Relaxed structures: C7H3ClN2O2

Hydrostatic pressure was applied to C7H3ClN2O2. The atoms and the lattice relaxed at each pressure.

C7H3ClN2O2 (P-1), relaxed in r2SCAN+D3(BJ):
{"group": "P-1", "cell": {"a": 7.099, "b": 7.477, "c": 7.686, "alpha": 110.45, "beta": 105.3, "gamma": 92.21}, "sites": [["C", "2i", 0.0827, 0.0735, 0.2893], ["C", "2i", 0.2826, 0.1606, 0.3861], ["C", "2i", 0.3254, 0.6705, 0.4248], ["C", "2i", 0.3591, 0.202, 0.5851], ["C", "2i", 0.4019, 0.2013, 0.2817], ["C", "2i", 0.4027, 0.7174, 0.6238], ["C", "2i", 0.4472, 0.7107, 0.323], ["Cl", "2i", 0.0811, 0.5774, 0.3117], ["H", "2i", 0.2708, 0.1693, 0.6685], ["H", "2i", 0.309, 0.6929, 0.7059], ["H", "2i", 0.342, 0.1669, 0.1272], ["N", "2i", 0.0792, 0.9988, 0.7893], ["N", "2i", 0.3765, 0.6601, 0.1127], ["O", "2i", 0.2943, 0.4956, 0.012], ["O", "2i", 0.4092, 0.7846, 0.0513]]}

C7H3ClN2O2 (P-1), relaxed in rVV10:
{"group": "P-1", "cell": {"a": 7.098, "b": 7.431, "c": 7.697, "alpha": 110.4, "beta": 105.5, "gamma": 92.77}, "sites": [["C", "2i", 0.0756, 0.0723, 0.2846], ["C", "2i", 0.2781, 0.1599, 0.3823], ["C", "2i", 0.324, 0.6712, 0.4276], ["C", "2i", 0.3564, 0.2023, 0.5827], ["C", "2i", 0.3987, 0.2, 0.2773], ["C", "2i", 0.4029, 0.7188, 0.6277], ["C", "2i", 0.447, 0.7104, 0.3249], ["Cl", "2i", 0.0752, 0.5784, 0.313], ["H", "2i", 0.267, 0.1698, 0.6665], ["H", "2i", 0.3087, 0.6954, 0.7107], ["H", "2i", 0.3376, 0.1651, 0.1216], ["N", "2i", 0.0888, 0.0013, 0.7948], ["N", "2i", 0.3736, 0.6584, 0.1129], ["O", "2i", 0.2898, 0.4891, 0.0105], ["O", "2i", 0.4045, 0.786, 0.05]]}

C7H3ClN2O2 (P-1), relaxed in r2SCAN+D3(BJ)-ATM:
{"group": "P-1", "cell": {"a": 7.116, "b": 7.518, "c": 7.702, "alpha": 110.41, "beta": 105.37, "gamma": 92.11}, "sites": [["C", "2i", 0.0839, 0.0736, 0.2902], ["C", "2i", 0.2831, 0.1605, 0.3869], ["C", "2i", 0.3262, 0.6708, 0.4245], ["C", "2i", 0.3597, 0.2019, 0.5855], ["C", "2i", 0.4018, 0.2011, 0.2827], ["C", "2i", 0.4034, 0.7177, 0.6232], ["C", "2i", 0.4473, 0.711, 0.3228], ["Cl", "2i", 0.0826, 0.5776, 0.3119], ["H", "2i", 0.2718, 0.1692, 0.6687], ["H", "2i", 0.3102, 0.6931, 0.705], ["H", "2i", 0.3421, 0.1668, 0.1284], ["N", "2i", 0.0776, 0.9987, 0.788], ["N", "2i", 0.3767, 0.6609, 0.1129], ["O", "2i", 0.2942, 0.4975, 0.0124], ["O", "2i", 0.4094, 0.7846, 0.0517]]}

C7H3ClN2O2 (P-1), at 1.5 GPa, relaxed in r2SCAN+D3(BJ):
{"group": "P-1", "cell": {"a": 6.929, "b": 7.081, "c": 7.562, "alpha": 110.75, "beta": 104.64, "gamma": 92.57}, "sites": [["C", "2i", 0.0749, 0.0737, 0.2809], ["C", "2i", 0.2793, 0.1622, 0.382], ["C", "2i", 0.3185, 0.669, 0.4249], ["C", "2i", 0.3549, 0.1997, 0.5825], ["C", "2i", 0.395, 0.7125, 0.6254], ["C", "2i", 0.4044, 0.2066, 0.2784], ["C", "2i", 0.4463, 0.7124, 0.3236], ["Cl", "2i", 0.0681, 0.5769, 0.3085], ["H", "2i", 0.2628, 0.1644, 0.6661], ["H", "2i", 0.2971, 0.6861, 0.7075], ["H", "2i", 0.3442, 0.1752, 0.1228], ["N", "2i", 0.0904, 0.0009, 0.8034], ["N", "2i", 0.3763, 0.662, 0.1115], ["O", "2i", 0.2897, 0.4886, 0.0073], ["O", "2i", 0.4138, 0.7935, 0.0508]]}

C7H3ClN2O2 (P-1), at 1.5 GPa, relaxed in rVV10:
{"group": "P-1", "cell": {"a": 6.923, "b": 7.084, "c": 7.592, "alpha": 110.67, "beta": 104.76, "gamma": 92.72}, "sites": [["C", "2i", 0.0719, 0.0712, 0.2786], ["C", "2i", 0.2778, 0.1608, 0.3795], ["C", "2i", 0.3164, 0.669, 0.4272], ["C", "2i", 0.3545, 0.1999, 0.5809], ["C", "2i", 0.3939, 0.7136, 0.6282], ["C", "2i", 0.4035, 0.2052, 0.2753], ["C", "2i", 0.4449, 0.7115, 0.3251], ["Cl", "2i", 0.0631, 0.5767, 0.3099], ["H", "2i", 0.2614, 0.1647, 0.6647], ["H", "2i", 0.2957, 0.688, 0.7111], ["H", "2i", 0.3426, 0.173, 0.1191], ["N", "2i", 0.0951, 0.0051, 0.8059], ["N", "2i", 0.373, 0.6596, 0.1121], ["O", "2i", 0.2863, 0.4827, 0.0073], ["O", "2i", 0.4083, 0.793, 0.0494]]}

C7H3ClN2O2 (P-1), at 1.5 GPa, relaxed in r2SCAN+D3(BJ)-ATM:
{"group": "P-1", "cell": {"a": 6.944, "b": 7.106, "c": 7.574, "alpha": 110.72, "beta": 104.67, "gamma": 92.6}, "sites": [["C", "2i", 0.076, 0.0737, 0.282], ["C", "2i", 0.28, 0.162, 0.3827], ["C", "2i", 0.3189, 0.669, 0.4245], ["C", "2i", 0.3556, 0.1996, 0.5829], ["C", "2i", 0.3953, 0.7124, 0.6247], ["C", "2i", 0.4045, 0.2067, 0.2792], ["C", "2i", 0.4461, 0.7123, 0.3233], ["Cl", "2i", 0.0693, 0.5769, 0.3087], ["H", "2i", 0.2636, 0.1641, 0.6662], ["H", "2i", 0.2978, 0.6859, 0.7066], ["H", "2i", 0.3443, 0.1753, 0.1238], ["N", "2i", 0.0891, 0.0008, 0.8021], ["N", "2i", 0.3762, 0.6621, 0.1116], ["O", "2i", 0.2899, 0.4894, 0.0076], ["O", "2i", 0.4138, 0.7932, 0.0511]]}

C7H3ClN2O2 (P-1), at 3 GPa, relaxed in r2SCAN+D3(BJ):
{"group": "P-1", "cell": {"a": 6.811, "b": 6.869, "c": 7.482, "alpha": 111.03, "beta": 104.17, "gamma": 92.44}, "sites": [["C", "2i", 0.0715, 0.0719, 0.2778], ["C", "2i", 0.2778, 0.1619, 0.3814], ["C", "2i", 0.315, 0.6679, 0.4252], ["C", "2i", 0.3533, 0.1969, 0.5826], ["C", "2i", 0.3915, 0.7093, 0.6264], ["C", "2i", 0.405, 0.2097, 0.2775], ["C", "2i", 0.4451, 0.7141, 0.3234], ["Cl", "2i", 0.0616, 0.5757, 0.3079], ["H", "2i", 0.2596, 0.1591, 0.6666], ["H", "2i", 0.2917, 0.6808, 0.7086], ["H", "2i", 0.3439, 0.1806, 0.1215], ["N", "2i", 0.0951, 0.0048, 0.8107], ["N", "2i", 0.3752, 0.6635, 0.1102], ["O", "2i", 0.2865, 0.4853, 0.0042], ["O", "2i", 0.4149, 0.7989, 0.0496]]}

C7H3ClN2O2 (P-1), at 3 GPa, relaxed in rVV10:
{"group": "P-1", "cell": {"a": 6.816, "b": 6.888, "c": 7.519, "alpha": 110.98, "beta": 104.26, "gamma": 92.64}, "sites": [["C", "2i", 0.0686, 0.0714, 0.2757], ["C", "2i", 0.2766, 0.1613, 0.3792], ["C", "2i", 0.313, 0.6681, 0.4268], ["C", "2i", 0.3529, 0.1974, 0.5811], ["C", "2i", 0.3899, 0.7105, 0.6283], ["C", "2i", 0.405, 0.2082, 0.275], ["C", "2i", 0.444, 0.7133, 0.3246], ["Cl", "2i", 0.0569, 0.5758, 0.3081], ["H", "2i", 0.2581, 0.1602, 0.6651], ["H", "2i", 0.2895, 0.6832, 0.7112], ["H", "2i", 0.3436, 0.1784, 0.1184], ["N", "2i", 0.0997, 0.006, 0.8125], ["N", "2i", 0.3724, 0.6607, 0.1107], ["O", "2i", 0.2842, 0.479, 0.0043], ["O", "2i", 0.4087, 0.7977, 0.0478]]}

C7H3ClN2O2 (P-1), at 3 GPa, relaxed in r2SCAN+D3(BJ)-ATM:
{"group": "P-1", "cell": {"a": 6.822, "b": 6.888, "c": 7.488, "alpha": 111.01, "beta": 104.19, "gamma": 92.42}, "sites": [["C", "2i", 0.072, 0.0723, 0.2783], ["C", "2i", 0.2782, 0.1621, 0.3817], ["C", "2i", 0.3154, 0.6681, 0.425], ["C", "2i", 0.3537, 0.1971, 0.5828], ["C", "2i", 0.3917, 0.7094, 0.626], ["C", "2i", 0.4051, 0.2099, 0.2779], ["C", "2i", 0.4452, 0.7141, 0.3232], ["Cl", "2i", 0.0625, 0.576, 0.3079], ["H", "2i", 0.2601, 0.1593, 0.6667], ["H", "2i", 0.2922, 0.6809, 0.7082], ["H", "2i", 0.3441, 0.1809, 0.1219], ["N", "2i", 0.0944, 0.0041, 0.8099], ["N", "2i", 0.3753, 0.6637, 0.1102], ["O", "2i", 0.2868, 0.4861, 0.0044], ["O", "2i", 0.415, 0.7987, 0.0498]]}

C7H3ClN2O2 (P-1), at 4.5 GPa, relaxed in r2SCAN+D3(BJ):
{"group": "P-1", "cell": {"a": 6.712, "b": 6.731, "c": 7.416, "alpha": 103.76, "beta": 111.27, "gamma": 92.35}, "sites": [["C", "2i", 0.0723, 0.0679, 0.2754], ["C", "2i", 0.1626, 0.2757, 0.3811], ["C", "2i", 0.1948, 0.351, 0.5827], ["C", "2i", 0.2125, 0.405, 0.2771], ["C", "2i", 0.284, 0.5545, 0.6769], ["C", "2i", 0.2926, 0.6105, 0.3732], ["C", "2i", 0.332, 0.6866, 0.5747], ["Cl", "2i", 0.4233, 0.942, 0.6925], ["H", "2i", 0.1554, 0.2562, 0.6672], ["H", "2i", 0.1858, 0.343, 0.1209], ["H", "2i", 0.3224, 0.7116, 0.2904], ["N", "2i", 0.0053, 0.0994, 0.8168], ["N", "2i", 0.334, 0.6243, 0.8908], ["O", "2i", 0.1959, 0.582, 0.9512], ["O", "2i", 0.4846, 0.284, 0.0016]]}

C7H3ClN2O2 (P-1), at 4.5 GPa, relaxed in r2SCAN+D3(BJ)-ATM:
{"group": "P-1", "cell": {"a": 6.729, "b": 6.747, "c": 7.422, "alpha": 103.79, "beta": 111.25, "gamma": 92.4}, "sites": [["C", "2i", 0.0725, 0.0684, 0.2761], ["C", "2i", 0.1626, 0.276, 0.3816], ["C", "2i", 0.1949, 0.3514, 0.5832], ["C", "2i", 0.2127, 0.4047, 0.2776], ["C", "2i", 0.2839, 0.5544, 0.6772], ["C", "2i", 0.2925, 0.61, 0.3736], ["C", "2i", 0.3317, 0.6861, 0.575], ["Cl", "2i", 0.423, 0.941, 0.6925], ["H", "2i", 0.1556, 0.2567, 0.6675], ["H", "2i", 0.186, 0.3429, 0.1214], ["H", "2i", 0.3223, 0.7108, 0.2909], ["N", "2i", 0.0048, 0.0986, 0.8159], ["N", "2i", 0.3338, 0.6243, 0.891], ["O", "2i", 0.196, 0.5818, 0.9512], ["O", "2i", 0.4852, 0.2843, 0.0014]]}
